Relaxed structures: Sr2In

One point defect at a time was put into Sr2In: Sr vacancy; In-on-Sr antisite; In vacancy. The perfect cell has 27 atoms. Its lattice was held, and the atoms relaxed.

Sr2In (I4/mmm), relaxed in PBEsol (VASP):
{"group": "I4/mmm", "cell": {"a": 4.071, "c": 13.97}, "sites": [["In", "2a", 0, 0, 0], ["Sr", "4e", 0, 0, 0.3638]]}

A neutral Sr vacancy in Sr2In (I4/mmm), 27-atom cell, relaxed in r2SCAN (VASP):
{"group": "I4mm", "cell": {"a": 12.31, "c": 14.562}, "sites": [["In", "2a", 0, 0, 0.3387], ["In", "8c", 0.1753, 0.1753, 0.8339], ["In", "8d", 0, 0.331, 0.334], ["Sr", "2a", 0, 0, 0.9348], ["Sr", "8c", 0.1632, 0.1632, 0.1973], ["Sr", "8c", 0.1649, 0.1649, 0.4703], ["Sr", "8d", 0, 0.329, 0.7029], ["Sr", "8d", 0, 0.3345, 0.9689]]}

A neutral Sr vacancy in Sr2In (I4/mmm), 27-atom cell, relaxed in PBEsol (VASP):
{"group": "I4mm", "cell": {"a": 12.212, "c": 13.97}, "sites": [["In", "2a", 0, 0, 0.3357], ["In", "8c", 0.1746, 0.1746, 0.8341], ["In", "8d", 0, 0.3301, 0.334], ["Sr", "2a", 0, 0, 0.9393], ["Sr", "8c", 0.1634, 0.1634, 0.1941], ["Sr", "8c", 0.164, 0.164, 0.4734], ["Sr", "8d", 0, 0.3305, 0.7006], ["Sr", "8d", 0, 0.3347, 0.9706]]}

A neutral In-on-Sr antisite in Sr2In (I4/mmm), 27-atom cell, relaxed in r2SCAN (VASP):
{"group": "I4mm", "cell": {"a": 12.31, "c": 14.562}, "sites": [["In", "2a", 0, 0, 0.3278], ["In", "2a", 0, 0, 0.6579], ["In", "8c", 0.1321, 0.1321, 0.8173], ["In", "8d", 0, 0.3386, 0.3416], ["Sr", "2a", 0, 0, 0.9945], ["Sr", "8c", 0.1652, 0.1652, 0.4738], ["Sr", "8c", 0.1724, 0.1724, 0.2117], ["Sr", "8d", 0, 0.3255, 0.9649], ["Sr", "8d", 0, 0.3316, 0.6957]]}

A neutral In-on-Sr antisite in Sr2In (I4/mmm), 27-atom cell, relaxed in PBEsol (VASP):
{"group": "I4mm", "cell": {"a": 12.212, "c": 13.97}, "sites": [["In", "2a", 0, 0, 0.3292], ["In", "2a", 0, 0, 0.6571], ["In", "8c", 0.1353, 0.1353, 0.8162], ["In", "8d", 0, 0.3374, 0.3421], ["Sr", "2a", 0, 0, 0.9925], ["Sr", "8c", 0.1653, 0.1653, 0.4771], ["Sr", "8c", 0.1722, 0.1722, 0.2089], ["Sr", "8d", 0, 0.3251, 0.9672], ["Sr", "8d", 0, 0.3334, 0.6938]]}

A neutral In vacancy in Sr2In (I4/mmm), 27-atom cell, relaxed in r2SCAN (VASP):
{"group": "I4/mmm", "cell": {"a": 12.31, "c": 14.562}, "sites": [["In", "8h", 0.1672, 0.1672, 0.5], ["In", "8i", 0, 0.3383, 0], ["Sr", "4e", 0, 0, 0.3663], ["Sr", "16m", 0.1676, 0.1676, 0.1335], ["Sr", "16n", 0, 0.3309, 0.3646]]}

A neutral In vacancy in Sr2In (I4/mmm), 27-atom cell, relaxed in PBEsol (VASP):
{"group": "I4/mmm", "cell": {"a": 12.212, "c": 13.97}, "sites": [["In", "8h", 0.1678, 0.1678, 0.5], ["In", "8i", 0, 0.3368, 0], ["Sr", "4e", 0, 0, 0.3648], ["Sr", "16m", 0.1669, 0.1669, 0.1357], ["Sr", "16n", 0, 0.3316, 0.3624]]}
